Orthorhombic CuAgIn2S4 from first principles

CuAgIn2S4 was derived from AgInS2 (I-42d) by rearranging the Ag and In atoms into a pattern of space group Ama2, then replacing 50% of the Ag by Cu in an ordered pattern.

We optimised the atoms and lattice with plane-wave PBEsol in VASP, keeping the symmetry. For comparison we relaxed it with the machine-learned potential SevenNet-0+D3(BJ).

Computing times, on virtual CPUs of a shared server
Method | k-points | One run
PBEsol (VASP) | 4×4×3 | 4.6 min on 4 CPUs
LAK (VASP) | 4×4×3 | 14 min on 8 CPUs
HSE06 (VASP) | 2×2×2 | 7.8 min on 8 CPUs
SevenNet-0+D3(BJ) | n/a | under 1 s on 1 CPU
One run is the wall time to compute the 16-atom cell from scratch, at fixed geometry with those k-points, plus any analysis of its bands, orbitals and charges, which differs between methods.

The formation energy's elemental references include the S8 molecule.

The crystal is orthorhombic (Ama2). Its primitive cell in POSCAR format:
CuAgIn2S4
1.0
-2.7976 2.7976 5.6918
2.7976 -2.7976 5.6918
5.6122 5.6122 0
S Cu Ag In
8 2 2 4
Direct
0.3854 0.3781 0.2619
0.8737 0.8898 0.7619
0.8507 0.3805 0.4978
0.3449 0.8962 0.9978
0.8737 0.8898 0.2337
0.3854 0.3781 0.7337
0.8761 0.3551 0.9978
0.3918 0.8493 0.4978
0.001 0.9928 0.9978
0.4884 0.5054 0.4978
0.4922 0.9966 0.2478
0.4922 0.9966 0.7478
0.0052 0.5096 0.7478
0.0052 0.5096 0.2478
0.4755 0.5276 0.9978
0.0232 0.9799 0.4978

Formation energy (eV/atom): PBEsol gives −0.421, SevenNet-0+D3(BJ) gives −0.470
Volume per atom (Å³): PBEsol gives 22.34, SevenNet-0+D3(BJ) gives 22.59
Bulk modulus (GPa): SevenNet-0+D3(BJ) gives 58

It has no band gap in PBEsol.

At 0 K, SevenNet-0+D3(BJ) finds no imaginary vibration in a supercell of 64 atoms. Its PBEsol energy of mixing from AgInS2 and CuInS2 in the Ama2 structure is +11 meV/atom.